Relaxed structures: TiPd2

In TiPd2, one Pd atom in 18 was replaced by Nb, Ta or Ir. All runs used one cell of 27 atoms, in which the atoms and the lattice relaxed.

TiPd2 (I4/mmm), relaxed in r2SCAN+D3(BJ):
{"group": "I4/mmm", "cell": {"a": 3.227, "c": 8.608}, "sites": [["Pd", "4e", 0, 0, 0.3425], ["Ti", "2a", 0, 0, 0]]}

Nb substituting for Pd in TiPd2 (I4/mmm), 1 in 18, relaxed in r2SCAN:
{"group": "I4mm", "cell": {"a": 9.662, "c": 8.905}, "sites": [["Nb", "2a", 0, 0, 0.0024], ["Pd", "2a", 0, 0, 0.3366], ["Pd", "8c", 0.1536, 0.1536, 0.8108], ["Pd", "8c", 0.1775, 0.1775, 0.5026], ["Pd", "8d", 0, 0.3171, 0.0171], ["Pd", "8d", 0, 0.3468, 0.3303], ["Ti", "2a", 0, 0, 0.6298], ["Ti", "8c", 0.1673, 0.1673, 0.1902], ["Ti", "8d", 0, 0.3357, 0.6568]]}

Nb substituting for Pd in TiPd2 (I4/mmm), 1 in 18, relaxed in PBEsol:
{"group": "I4mm", "cell": {"a": 9.603, "c": 8.825}, "sites": [["Nb", "2a", 0, 0, 0.0051], ["Pd", "2a", 0, 0, 0.3367], ["Pd", "8c", 0.1525, 0.1525, 0.8105], ["Pd", "8c", 0.1784, 0.1784, 0.5013], ["Pd", "8d", 0, 0.3154, 0.017], ["Pd", "8d", 0, 0.3478, 0.3314], ["Ti", "2a", 0, 0, 0.6288], ["Ti", "8c", 0.1683, 0.1683, 0.1913], ["Ti", "8d", 0, 0.3359, 0.6558]]}

Nb substituting for Pd in TiPd2 (I4/mmm), 1 in 18, relaxed in r2SCAN+D3(BJ):
{"group": "I4mm", "cell": {"a": 9.604, "c": 8.846}, "sites": [["Nb", "2a", 0, 0, 0.0029], ["Pd", "2a", 0, 0, 0.337], ["Pd", "8c", 0.154, 0.154, 0.8113], ["Pd", "8c", 0.1775, 0.1775, 0.5023], ["Pd", "8d", 0, 0.3177, 0.0166], ["Pd", "8d", 0, 0.3466, 0.3305], ["Ti", "2a", 0, 0, 0.6303], ["Ti", "8c", 0.1674, 0.1674, 0.1897], ["Ti", "8d", 0, 0.3357, 0.657]]}

Nb substituting for Pd in TiPd2 (I4/mmm), 1 in 18, relaxed in HSE06:
{"group": "I4mm", "cell": {"a": 9.624, "c": 8.937}, "sites": [["Nb", "2a", 0, 0, 0.0004], ["Pd", "2a", 0, 0, 0.3367], ["Pd", "8c", 0.1536, 0.1536, 0.8103], ["Pd", "8c", 0.177, 0.177, 0.5036], ["Pd", "8d", 0, 0.3177, 0.0179], ["Pd", "8d", 0, 0.3464, 0.3289], ["Ti", "2a", 0, 0, 0.6296], ["Ti", "8c", 0.1669, 0.1669, 0.1908], ["Ti", "8d", 0, 0.3356, 0.6569]]}

Ta substituting for Pd in TiPd2 (I4/mmm), 1 in 18, relaxed in r2SCAN:
{"group": "I4mm", "cell": {"a": 9.679, "c": 8.876}, "sites": [["Pd", "2a", 0, 0, 0.3331], ["Pd", "8c", 0.153, 0.153, 0.8115], ["Pd", "8c", 0.1766, 0.1766, 0.5022], ["Pd", "8d", 0, 0.3144, 0.0178], ["Pd", "8d", 0, 0.3476, 0.3315], ["Ta", "2a", 0, 0, 0.9984], ["Ti", "2a", 0, 0, 0.6285], ["Ti", "8c", 0.1684, 0.1684, 0.1903], ["Ti", "8d", 0, 0.336, 0.6568]]}

Ta substituting for Pd in TiPd2 (I4/mmm), 1 in 18, relaxed in PBEsol:
{"group": "I4mm", "cell": {"a": 9.619, "c": 8.802}, "sites": [["Pd", "2a", 0, 0, 0.3336], ["Pd", "8c", 0.1521, 0.1521, 0.811], ["Pd", "8c", 0.1776, 0.1776, 0.5011], ["Pd", "8d", 0, 0.3132, 0.0176], ["Pd", "8d", 0, 0.3485, 0.3324], ["Ta", "2a", 0, 0, 0.0011], ["Ti", "2a", 0, 0, 0.6275], ["Ti", "8c", 0.1692, 0.1692, 0.1916], ["Ti", "8d", 0, 0.3363, 0.6558]]}

Ta substituting for Pd in TiPd2 (I4/mmm), 1 in 18, relaxed in r2SCAN+D3(BJ):
{"group": "I4mm", "cell": {"a": 9.622, "c": 8.817}, "sites": [["Pd", "2a", 0, 0, 0.3333], ["Pd", "8c", 0.1534, 0.1534, 0.8119], ["Pd", "8c", 0.1767, 0.1767, 0.502], ["Pd", "8d", 0, 0.3152, 0.0173], ["Pd", "8d", 0, 0.3474, 0.3316], ["Ta", "2a", 0, 0, 0.9989], ["Ti", "2a", 0, 0, 0.629], ["Ti", "8c", 0.1684, 0.1684, 0.1899], ["Ti", "8d", 0, 0.336, 0.657]]}

Ta substituting for Pd in TiPd2 (I4/mmm), 1 in 18, relaxed in HSE06:
{"group": "I4mm", "cell": {"a": 9.643, "c": 8.907}, "sites": [["Pd", "2a", 0, 0, 0.3321], ["Pd", "8c", 0.1523, 0.1523, 0.8101], ["Pd", "8c", 0.1763, 0.1763, 0.5024], ["Pd", "8d", 0, 0.3123, 0.0192], ["Pd", "8d", 0, 0.3481, 0.3308], ["Ta", "2a", 0, 0, 0.9969], ["Ti", "2a", 0, 0, 0.6272], ["Ti", "8c", 0.1691, 0.1691, 0.1924], ["Ti", "8d", 0, 0.3359, 0.6559]]}

Ir substituting for Pd in TiPd2 (I4/mmm), 1 in 18, relaxed in r2SCAN:
{"group": "I4mm", "cell": {"a": 9.693, "c": 8.761}, "sites": [["Ir", "2a", 0, 0, 0.0316], ["Pd", "2a", 0, 0, 0.3472], ["Pd", "8c", 0.1586, 0.1586, 0.8218], ["Pd", "8c", 0.1747, 0.1747, 0.5098], ["Pd", "8d", 0, 0.3297, 0.3203], ["Pd", "8d", 0, 0.3394, 0.0063], ["Ti", "2a", 0, 0, 0.6541], ["Ti", "8c", 0.1623, 0.1623, 0.1666], ["Ti", "8d", 0, 0.3332, 0.6671]]}

Ir substituting for Pd in TiPd2 (I4/mmm), 1 in 18, relaxed in PBEsol:
{"group": "I4mm", "cell": {"a": 9.642, "c": 8.669}, "sites": [["Ir", "2a", 0, 0, 0.0319], ["Pd", "2a", 0, 0, 0.3469], ["Pd", "8c", 0.1576, 0.1576, 0.8215], ["Pd", "8c", 0.1752, 0.1752, 0.508], ["Pd", "8d", 0, 0.3314, 0.3216], ["Pd", "8d", 0, 0.3377, 0.0067], ["Ti", "2a", 0, 0, 0.6517], ["Ti", "8c", 0.1628, 0.1628, 0.1684], ["Ti", "8d", 0, 0.3332, 0.6662]]}

Ir substituting for Pd in TiPd2 (I4/mmm), 1 in 18, relaxed in r2SCAN+D3(BJ):
{"group": "I4mm", "cell": {"a": 9.633, "c": 8.706}, "sites": [["Ir", "2a", 0, 0, 0.0303], ["Pd", "2a", 0, 0, 0.3461], ["Pd", "8c", 0.1593, 0.1593, 0.822], ["Pd", "8c", 0.1741, 0.1741, 0.5095], ["Pd", "8d", 0, 0.33, 0.3207], ["Pd", "8d", 0, 0.339, 0.0062], ["Ti", "2a", 0, 0, 0.6549], ["Ti", "8c", 0.1626, 0.1626, 0.1666], ["Ti", "8d", 0, 0.3332, 0.6671]]}

Ir substituting for Pd in TiPd2 (I4/mmm), 1 in 18, relaxed in HSE06:
{"group": "I4mm", "cell": {"a": 9.637, "c": 8.828}, "sites": [["Ir", "2a", 0, 0, 0.0322], ["Pd", "2a", 0, 0, 0.3443], ["Pd", "8c", 0.159, 0.159, 0.8202], ["Pd", "8c", 0.1739, 0.1739, 0.5107], ["Pd", "8d", 0, 0.3311, 0.3197], ["Pd", "8d", 0, 0.3383, 0.0083], ["Ti", "2a", 0, 0, 0.6534], ["Ti", "8c", 0.1623, 0.1623, 0.1666], ["Ti", "8d", 0, 0.333, 0.667]]}
